Ag2LaPtAl3Ge2 (Amm2)

This crystal was derived from Mg2LaPtAl3Ge2 (Amm2) by replacing Mg by Ag.

Method
The geometry is from r2SCAN (our DFT code, 500 eV cutoff) under symmetry constraints. Values from PBEsol (our DFT code), the machine-learned potential MACE-MPA-0 and vdW-DF2 (VASP) follow a separate relaxation.

Computing times, on virtual CPUs of a shared AMD EPYC server
Method | k-points | One run
r2SCAN (our DFT code) | 7×5×5 | 76 s on 1 CPU
PBEsol (our DFT code) | 7×5×5 | 48 s on 1 CPU
vdW-DF2 (VASP) | 7×5×5 | not given
MS2 (GPAW) | 7×5×5 | not given
HSE06 (our DFT code) | 7×5×5 | 3.3 min on 4 CPUs
MACE-MPA-0 | n/a | under 1 s on 1 CPU
One run is the wall time to compute the 9-atom cell from scratch, at fixed geometry with those k-points, plus any analysis of its bands, orbitals and charges, which differs between methods.

vdW-DF2 is the second nonlocal van der Waals functional, made for molecules. The density of states is a broadened average over interpolated bands, and can be 20% or more from the value at the Fermi level itself.

Properties
Property | r2SCAN | PBEsol | MACE-MPA-0 | vdW-DF2
Formation energy (eV/atom) | −0.384 | −0.394 | −0.396 | −0.358
Volume per atom (Å³) | 19.02 | 18.51 | 19.50 | 21.30
Bulk modulus (GPa) | n/a | 94 | 76 | n/a
Density of states at E_F (states/eV per atom) | 0.40 | 0.40 | n/a | 0.47
Highest phonon at Γ (cm⁻¹) | n/a | 351 | 323 | n/a

It has no band gap in r2SCAN. It has none in HSE06 either.

Stability
At 0 K, PBEsol finds an imaginary vibration in a supercell of 108 atoms, which may only come from too few k-points.

Structure
Orthorhombic, Amm2 (No. 38), with a = 4.141 Å, b = 12.039 Å, c = 6.866 Å
Ag 4d (0, 0.2118, 0.370)
Al 2b (1/2, 0, 0.344), 4e (1/2, 0.3795, 0.184)
Ge 4e (1/2, 0.1794, 0.067)
La 2a (0, 0, 0.005)
Pt 2a (0, 0, 0.557)